Relaxed structures: In2SeS

One point defect at a time was put into In2SeS: S vacancy (site 1 of 4); Se vacancy (site 2 of 4). The perfect cell has 32 atoms. Its lattice was held, and the atoms relaxed.

In2SeS (P1), relaxed in PBE+D3(BJ):
32
Lattice="0 -7.9224 0 8.2747 -1.9806 -0.0295 -1.8425 3.9612 13.5855" pbc="T T T"
In 8.235 -5.941 0.023
In 8.235 -1.98 0.023
In 2.722 -7.923 0.414
In 2.722 -3.962 0.414
S 6.781 -5.942 2.119
S 6.781 -1.98 2.119
Se 3.732 -7.923 2.86
Se 3.732 -3.962 2.86
In 7.764 -7.922 3.392
In 7.764 -3.961 3.392
In 2.262 -5.942 3.807
In 2.262 -1.981 3.807
S 6.299 -7.922 5.474
S 6.299 -3.961 5.474
S 3.12 -5.942 6.188
S 3.12 -1.981 6.188
In 7.31 -5.942 6.723
In 7.31 -1.98 6.723
In 1.816 -3.961 7.107
In 1.816 0 7.107
S 5.882 -5.942 8.826
S 5.882 -1.98 8.826
Se 2.816 -3.961 9.553
Se 2.816 0 9.553
In 6.865 -3.961 10.103
In 6.865 0 10.103
In 1.356 -1.981 10.529
In 1.356 1.98 10.529
Se 5.277 -3.961 12.242
Se 5.277 0 12.242
Se 2.315 -1.981 12.999
Se 2.315 1.98 12.999

A neutral S vacancy (site 1 of 4) in In2SeS (P1), 32-atom cell, relaxed in PBE+D3(BJ):
31
Lattice="0 -7.9224 0 8.2747 -1.9806 -0.0295 -1.8425 3.9612 13.5855" pbc="T T T"
In 8.199 -1.976 -0.005
In 2.683 -7.93 0.364
In 2.648 -3.955 0.445
In 8.084 -5.933 0.453
S 6.849 -1.975 2.151
Se 3.719 -7.914 2.814
Se 3.885 -3.983 2.821
In 7.79 -7.756 3.246
In 7.792 -4.141 3.225
In 2.321 -5.882 3.772
In 2.34 -2.048 3.763
S 6.351 -7.877 5.379
S 6.374 -4.005 5.379
S 3.116 -5.932 6.176
S 3.117 -1.993 6.172
In 7.316 -1.978 6.632
In 7.305 -5.943 6.751
In 1.812 -3.963 7.132
In 1.815 -0.001 7.082
S 5.894 -1.979 8.772
S 5.878 -5.938 8.871
Se 2.798 -0.002 9.539
Se 2.802 -3.961 9.582
In 6.83 -0.033 10.148
In 6.828 -3.922 10.155
In 1.335 -1.972 10.54
In 1.333 1.971 10.537
Se 5.267 -3.871 12.346
Se 5.273 -0.079 12.338
Se 2.279 -1.959 13.018
Se 2.289 1.959 13.003

A neutral Se vacancy (site 2 of 4) in In2SeS (P1), 32-atom cell, relaxed in PBE+D3(BJ):
31
Lattice="0 -7.9224 0 8.2747 -1.9806 -0.0295 -1.8425 3.9612 13.5855" pbc="T T T"
In 0 -0.006 0.028
In -0.001 -3.952 0.071
In 2.776 -7.936 0.284
In 2.764 -3.959 0.451
S 6.814 -5.937 2.134
S 6.82 -1.98 2.095
Se 3.746 -7.925 2.787
Se 3.726 -3.959 2.935
In 7.789 -7.931 3.401
In 7.781 -3.947 3.41
In 2.285 -5.993 3.869
In 2.277 -1.929 3.87
S 6.301 -7.927 5.467
S 6.298 -3.947 5.483
S 3.069 -6.023 6.301
S 3.058 -1.894 6.301
In 7.308 -5.941 6.713
In 7.264 -1.97 6.788
In 1.814 -3.961 7.109
In 1.766 0.006 7.498
S 5.893 -5.952 8.834
S 5.714 -1.953 8.818
Se 2.735 -3.968 9.577
In 6.811 -3.9 10.056
In 6.878 -0.047 10.068
In 1.371 -1.751 10.344
In 1.423 1.701 10.33
Se 5.311 -0.009 12.225
Se 5.309 -3.949 12.256
Se 2.307 -1.93 12.862
Se 2.328 1.918 12.862
